Trigonal BaLa2Cu from first principles

This crystal was derived from BaLa2Co (R-3m) by replacing Co by Cu.

Method
PBEsol: plane-wave DFT, gave the structure
PET-OMat-S: machine-learned potential, relaxed for itself
r2SCAN: meta-GGA DFT, relaxed for itself

Computing times, on virtual CPUs of a shared AMD EPYC server
Method | k-points | One run
PBEsol | 11×11×11 | 54 s on 1 CPU
r2SCAN | 11×11×11 | 52 s on 1 CPU
PET-OMat-S | n/a | under 1 s on 1 CPU
One run is the wall time to compute the 4-atom cell from scratch, at fixed geometry with those k-points, plus any analysis of its bands, orbitals and charges, which differs between methods.

A machine-learned potential finds that this structure, once disturbed, distorts and gains at least 109 meV per atom. The Fermi velocity is from interpolated bands, which at times puts it 10 to 20% too low. The density of states is a broadened average over interpolated bands, and can be 20% or more from the value at the Fermi level itself.

Properties
Property | PBEsol | PET-OMat-S | r2SCAN
Formation energy (eV/atom) | 0.138 | 0.092 | 0.126
Volume per atom (Å³) | 34.73 | 38.90 | 38.55
Bulk modulus (GPa) | 18 | n/a | n/a
Density of states at E_F (states/eV per atom) | 1.48 | n/a | 1.51
Shear modulus (GPa) | 5 | n/a | n/a
Debye temperature from elasticity (K) | 96 | n/a | n/a
Highest phonon at Γ (cm⁻¹) | 140 | 128 | n/a
Mean Fermi velocity (10⁵ m/s) | 2.1 | n/a | 1.9

It has no band gap in PBEsol, and the states at the Fermi level are mainly La d.

Stability
At 0 K, PBEsol finds no imaginary vibration at the zone centre, though PET-OMat-S finds almost no stiffness against one strain. In PBEsol it is unstable against its elements.

Structure
data_BaLa2Cu
_symmetry_space_group_name_H-M 'R-3m'
_symmetry_Int_Tables_number 166
_cell_length_a 3.927
_cell_length_b 3.927
_cell_length_c 31.211
_cell_angle_alpha 90
_cell_angle_beta 90
_cell_angle_gamma 120
loop_
_atom_site_label
_atom_site_fract_x
_atom_site_fract_y
_atom_site_fract_z
Cu1 0 0 0.5
Ba1 0 0 0
La1 0 0 0.2253